Crystal record: SrAgAl (P-62m)

SrAgAl was built from SrAgIn (P-62m) by replacing In by Al.

How was it computed?
Our DFT code relaxed the cell in r2SCAN, with our DFT code's soft PAW datasets, plane waves to 500 eV, Gaussian smearing of 0.1 eV. A copy was also relaxed with PBEsol (our DFT code), the machine-learned potential PET-MAD-S 1.6 and the hybrid HSE12s (our DFT code).

Computing times, on virtual CPUs of a shared AMD EPYC server
Method | k-points | One run
r2SCAN (our DFT code) | 5×5×7 | 61 s on 1 CPU
PBEsol (our DFT code) | 5×5×7 | 34 s on 1 CPU
r2SCAN+SOC (our DFT code) | 5×5×7 | 1.8 min on 1 CPU
HSE06 (our DFT code) | 5×5×7 | 2 min on 6 CPUs
HSE12s (our DFT code) | 5×5×7 | 2 min on 6 CPUs
PET-MAD-S 1.6 | n/a | under 1 s on 1 CPU
One run is the wall time to compute the 9-atom cell from scratch, at fixed geometry with those k-points, plus any analysis of its bands, orbitals and charges, which differs between methods.

HSE12s tends to make a metal's bands too wide and its moments too large, so a GGA is often nearer to measurement. HSE12s is a refit of the screened hybrid HSE06, with more exact exchange of half the range. The density of states is a broadened average over interpolated bands, and can be 20% or more from the value at the Fermi level itself.

Where are the atoms?
The crystal is hexagonal (P-62m). Its primitive cell in fractional coordinates:
a, b, c = 7.611, 7.611, 4.466 Å; α, β, γ = 90°, 90°, 120°
Sr 0 0.5816 0
Sr 0.5816 0 0
Sr 0.4184 0.4184 0
Ag 0 0 0
Ag 0.6667 0.3333 0.5
Ag 0.3333 0.6667 0.5
Al 0 0.2172 0.5
Al 0.2172 0 0.5
Al 0.7828 0.7828 0.5

What does the calculation predict?
Property | r2SCAN | PBEsol | PET-MAD-S 1.6 | HSE12s
Formation energy (eV/atom) | −0.253 | −0.254 | −0.277 | n/a
Volume per atom (Å³) | 24.89 | 23.93 | 25.08 | 25.53
Bulk modulus (GPa) | 44 | 48 | 45 | n/a
Density of states at E_F (states/eV per atom) | 0.52 | 0.55 | n/a | 0.48
Shear modulus (GPa) | 22 | 25 | 24 | n/a
Debye temperature from elasticity (K) | 242 | 255 | 249 | n/a
Highest phonon at Γ (cm⁻¹) | n/a | 258 | 234 | n/a

It has no band gap in r2SCAN. It has none in HSE06 or HSE12s either. VdW-DF2 in the program VASP disagrees on the volume per atom, giving 27.40 Å³.

What is known of its stability?
At 0 K, PBEsol finds no imaginary vibration at the zone centre.